Relaxed structures: HfNbO4

In HfNbO4, one Nb atom in 4 was replaced by In, Sb or Bi. All runs used one cell of 24 atoms, in which the atoms and the lattice relaxed.

In substituting for Nb in HfNbO4 (P-4m2), 1 in 4, relaxed in PBEsol (VASP):
{"group": "I-4m2", "cell": {"a": 7.166, "c": 10.212}, "sites": [["Hf", "8h", 0.2483, 0.2517, 0.25], ["In", "2a", 0, 0, 0], ["Nb", "2b", 0, 0, 0.5], ["Nb", "4f", 0, 0.5, 0.5077], ["O", "8i", 0, 0.2011, 0.3471], ["O", "8i", 0, 0.2526, 0.8493], ["O", "8i", 0, 0.2601, 0.5914], ["O", "8i", 0, 0.2894, 0.1119]]}

Sb substituting for Nb in HfNbO4 (P-4m2), 1 in 4, relaxed in PBEsol (VASP):
{"group": "I-4m2", "cell": {"a": 7.174, "c": 10.23}, "sites": [["Hf", "8h", 0.2461, 0.2539, 0.25], ["Nb", "2b", 0, 0, 0.5], ["Nb", "4f", 0, 0.5, 0.5109], ["O", "8i", 0, 0.2029, 0.3483], ["O", "8i", 0, 0.2456, 0.8503], ["O", "8i", 0, 0.2622, 0.595], ["O", "8i", 0, 0.2896, 0.1132], ["Sb", "2a", 0, 0, 0]]}

Bi substituting for Nb in HfNbO4 (P-4m2), 1 in 4, relaxed in PBEsol (VASP):
{"group": "I-4m2", "cell": {"a": 7.194, "c": 10.314}, "sites": [["Bi", "2a", 0, 0, 0], ["Hf", "8h", 0.2449, 0.2551, 0.25], ["Nb", "2b", 0, 0, 0.5], ["Nb", "4f", 0, 0.5, 0.5119], ["O", "8i", 0, 0.1999, 0.3462], ["O", "8i", 0, 0.2511, 0.8473], ["O", "8i", 0, 0.2614, 0.592], ["O", "8i", 0, 0.2943, 0.1147]]}
